Relaxed structures: CaNbIr2Al

Films of CaNbIr2Al with (100) faces were cut to different thicknesses. Each has the bulk's composition, and bare surfaces. The in-plane lattice was held at the bulk's, and all atoms relaxed.

CaNbIr2Al (I-4m2), relaxed in PBEsol (VASP):
{"group": "I-4m2", "cell": {"a": 4.141, "c": 11.05}, "sites": [["Al", "2c", 0, 0.5, 0.25], ["Ca", "2a", 0, 0, 0], ["Ir", "4e", 0, 0, 0.3848], ["Nb", "2d", 0, 0.5, 0.75]]}

The (100) surface of CaNbIr2Al (I-4m2), 4.1 Å film, relaxed in r2SCAN (VASP):
10
Lattice="11.0977 0 0 0 4.1697 0 0 0 15.0705" pbc="T T F"
Nb 2.632 0 6.453
Ca 5.631 2.085 6.465
Al 8.524 0 6.568
Ir 1.214 2.085 6.832
Ir 9.744 2.085 6.775
Ir 6.762 0 8.238
Ir 4.195 0 8.296
Al 2.975 2.085 8.502
Ca 0.082 0 8.605
Nb 8.181 2.085 8.618

The (100) surface of CaNbIr2Al (I-4m2), 4.1 Å film, relaxed in PBEsol (VASP):
10
Lattice="11.0502 0 0 0 4.141 0 0 0 15.0705" pbc="T T F"
Nb 2.628 0 6.481
Al 8.478 0 6.533
Ca 5.588 2.07 6.504
Ir 1.211 2.07 6.837
Ir 9.72 2.07 6.756
Ir 6.736 0 8.233
Ir 4.195 0 8.314
Al 2.953 2.07 8.537
Ca 0.063 0 8.566
Nb 8.153 2.07 8.59

The (100) surface of CaNbIr2Al (I-4m2), 6.2 Å film, relaxed in r2SCAN (VASP):
15
Lattice="11.0977 0 0 0 4.1697 0 0 0 17.1409" pbc="T T F"
Nb 2.636 0 6.53
Ir 9.78 2.085 6.513
Al 8.459 0 6.563
Ir 1.247 2.085 6.597
Ca 5.585 2.085 6.685
Ca 0.028 0 8.57
Ir 4.197 0 8.57
Ir 6.864 0 8.57
Al 2.707 2.085 8.57
Nb 8.474 2.085 8.57
Ir 1.247 2.085 10.544
Ca 5.585 2.085 10.455
Nb 2.636 0 10.611
Al 8.459 0 10.578
Ir 9.78 2.085 10.628

The (100) surface of CaNbIr2Al (I-4m2), 6.2 Å film, relaxed in PBEsol (VASP):
15
Lattice="11.0502 0 0 0 4.141 0 0 0 17.1409" pbc="T T F"
Nb 2.628 0 6.533
Ir 9.751 2.07 6.522
Al 8.416 0 6.56
Ir 1.238 2.07 6.602
Ca 5.549 2.07 6.72
Ca 0.038 0 8.57
Ir 4.183 0 8.57
Ir 6.831 0 8.57
Al 2.697 2.07 8.57
Nb 8.436 2.07 8.57
Ca 5.549 2.07 10.421
Ir 1.238 2.07 10.539
Nb 2.628 0 10.607
Al 8.416 0 10.58
Ir 9.751 2.07 10.619

The (100) surface of CaNbIr2Al (I-4m2), 8.3 Å film, relaxed in r2SCAN (VASP):
20
Lattice="11.0977 0 0 0 4.1697 0 0 0 19.2114" pbc="T T F"
Nb 2.625 0 6.509
Al 8.494 0 6.556
Ir 1.229 2.085 6.64
Ca 5.582 2.085 6.602
Ir 9.771 2.085 6.569
Ir 4.251 0 8.442
Ir 6.841 0 8.473
Ca 0.018 0 8.613
Al 2.747 2.085 8.573
Nb 8.381 2.085 8.579
Nb 2.832 0 10.632
Al 8.296 0 10.638
Ca 5.567 2.085 10.598
Ir 1.293 2.085 10.739
Ir 9.8 2.085 10.769
Ca 0.033 0 12.609
Ir 4.222 0 12.643
Ir 6.778 0 12.572
Al 2.946 2.085 12.655
Nb 8.173 2.085 12.702

The (100) surface of CaNbIr2Al (I-4m2), 8.3 Å film, relaxed in PBEsol (VASP):
20
Lattice="11.0502 0 0 0 4.141 0 0 0 19.2114" pbc="T T F"
Nb 2.624 0 6.538
Al 8.456 0 6.548
Ca 5.537 2.07 6.648
Ir 9.751 2.07 6.576
Ir 1.23 2.07 6.654
Ir 4.235 0 8.47
Ir 6.803 0 8.469
Ca 0.019 0 8.609
Al 2.73 2.07 8.599
Nb 8.34 2.07 8.566
Nb 2.815 0 10.646
Al 8.255 0 10.612
Ca 5.544 2.07 10.603
Ir 1.278 2.07 10.742
Ir 9.76 2.07 10.741
Ca 0.012 0 12.563
Ir 4.226 0 12.635
Ir 6.755 0 12.557
Al 2.931 2.07 12.663
Nb 8.149 2.07 12.673
